Monoclinic CuIn2Sb2 from first principles

The starting structure is that of AuSn4 (Aea2), with Au replaced by Cu and Sn replaced by equal parts of In and Sb in one ordered arrangement.

Method
Structure relaxed by r2SCAN in our DFT code. Relaxed separately: PBEsol (our DFT code) and the machine-learned potential PET-OMAD-S.

Computing times, on virtual CPUs of a shared AMD EPYC server
Method | k-points | One run
r2SCAN (our DFT code) | 5×5×6 | 2.1 min on 1 CPU
r2SCAN (VASP) | 5×5×6 | not given
PBEsol (our DFT code) | 5×5×6 | 77 s on 1 CPU
r2SCAN+D4+SOC (our DFT code) | 5×5×6 | 2.5 min on 4 CPUs
OFR2 (VASP) | 5×5×6 | not given
HSE06 (our DFT code) | 5×5×6 | 85 s on 8 CPUs
HISS+SOC (our DFT code) | 5×5×6 | 5.7 min on 16 CPUs
PET-OMAD-S | n/a | under 1 s on 1 CPU
One run is the wall time to compute the 10-atom cell from scratch, at fixed geometry with those k-points, plus any analysis of its bands, orbitals and charges, which differs between methods.

The density of states is a broadened average over interpolated bands, and can be 20% or more from the value at the Fermi level itself.

Structure
The crystal is monoclinic (P21/c). Its primitive cell in POSCAR format:
CuIn2Sb2
1.0
6.9984 0 0.1542
0 6.3377 0
-3.183 0 5.4276
Cu In Sb
2 4 4
Direct
0.9839 0.75 0.092
0.9839 0.25 0.592
0.2378 0.5665 0.5543
0.2378 0.4335 0.0543
0.73 0.0665 0.1296
0.73 0.9335 0.6296
0.2488 0.0421 0.3867
0.2488 0.9579 0.8867
0.719 0.4579 0.7972
0.719 0.5421 0.2972

Properties
Formation energy (eV/atom): r2SCAN gives 0.013, PBEsol gives 0.019, PET-OMAD-S gives 0.015
Volume per atom (Å³): r2SCAN gives 24.38, PBEsol gives 23.52, PET-OMAD-S gives 23.45
Bulk modulus (GPa): PBEsol gives 57, PET-OMAD-S gives 54
Density of states at E_F (states/eV per atom): r2SCAN gives 0.34, PBEsol gives 0.37
Shear modulus (GPa): PBEsol gives 17, PET-OMAD-S gives 18
Debye temperature from elasticity (K): PBEsol gives 175, PET-OMAD-S gives 178
Highest phonon at Γ (cm⁻¹): PBEsol gives 178, PET-OMAD-S gives 174

It has no band gap in r2SCAN. It has none in HSE06 or HISS+SOC either.

Stability
At 0 K, PBEsol finds no imaginary vibration at the zone centre.